Relaxed structures: FeCo2Pd

In FeCo2Pd, every Pd atom was replaced by Mn or Pt. Each began in the structure of FeCo2Pd, and the atoms and the lattice relaxed within its symmetry.

FeCo2Pd (C2/m), spin-polarized, unstable to distortion according to a learned potential, relaxed in r2SCAN (GPAW):
{"group": "C2/m", "cell": {"a": 5.047, "b": 8.268, "c": 2.553, "beta": 108.95}, "sites": [["Co", "4f", 0.25, 0.25, 0.5], ["Fe", "2a", 0, 0, 0], ["Pd", "2b", 0, 0.5, 0]]}

FeCo2Mn (C2/m), spin-polarized, relaxed in r2SCAN (GPAW):
{"group": "C2/m", "cell": {"a": 5.016, "b": 8.024, "c": 2.516, "beta": 110.62}, "sites": [["Co", "4f", 0.25, 0.25, 0.5], ["Fe", "2a", 0, 0, 0], ["Mn", "2b", 0, 0.5, 0]]}

FeCo2Mn (C2/m), held on the lattice of FeCo2Pd, spin-polarized, relaxed in PBEsol (VASP):
{"group": "C2/m", "cell": {"a": 4.99, "b": 8.416, "c": 2.513, "beta": 114.3}, "sites": [["Co", "4f", 0.25, 0.25, 0.5], ["Fe", "2a", 0, 0, 0], ["Mn", "2b", 0, 0.5, 0]]}
